Orthorhombic WMo3Ag2Pt2 from first principles

WMo3Ag2Pt2 was built from WMo3Ir2Pt2 (Pmm2; itself made from MoIr by substitution) by replacing Ir by Ag.

VASP relaxed the cell in PBEsol, with PBE PAW potentials (Mo_sv, Ag, W_sv, Pt), a 450 eV cutoff, Gaussian smearing of 0.1 eV. A copy was also relaxed with the machine-learned potential PET-OMat-S.

Computing times, on virtual CPUs of a shared server
Method | k-points | One run
PBEsol (VASP) | 9×7×8 | 2.6 min on 2 CPUs
rSCAN (VASP) | 9×7×8 | 1.8 min on 12 CPUs
PET-OMat-S | n/a | under 1 s on 1 CPU
One run is the wall time to compute the 8-atom cell from scratch, at fixed geometry with those k-points, plus any analysis of its bands, orbitals and charges, which differs between methods.

The density of states is a broadened average over interpolated bands, and can be 20% or more from the value at the Fermi level itself.

The crystal is orthorhombic (Pmm2). Its primitive cell in POSCAR format:
WMo3Ag2Pt2
1.0
0 4.5179 0
5.4274 0 0
0 0 -4.9841
Mo W Ag Pt
3 1 2 2
Direct
0.5 0 0.1537
0 0.5 0.8514
0.5 0.5 0.1538
0 0 0.8495
0.5 0.2501 0.6525
0.5 0.7499 0.6525
0 0.2503 0.3433
0 0.7497 0.3433

Property | Method and value
Formation energy (eV/atom) | PBEsol gives 0.112, PET-OMat-S gives 0.150
Volume per atom (Å³) | PBEsol gives 15.28, PET-OMat-S gives 15.85
Bulk modulus (GPa) | PET-OMat-S gives 222
Density of states at E_F (states/eV per atom) | PBEsol gives 0.55

It has no band gap in PBEsol.

At 0 K, PET-OMat-S finds no imaginary vibration in a supercell of 64 atoms. In PBEsol it is unstable against its elements.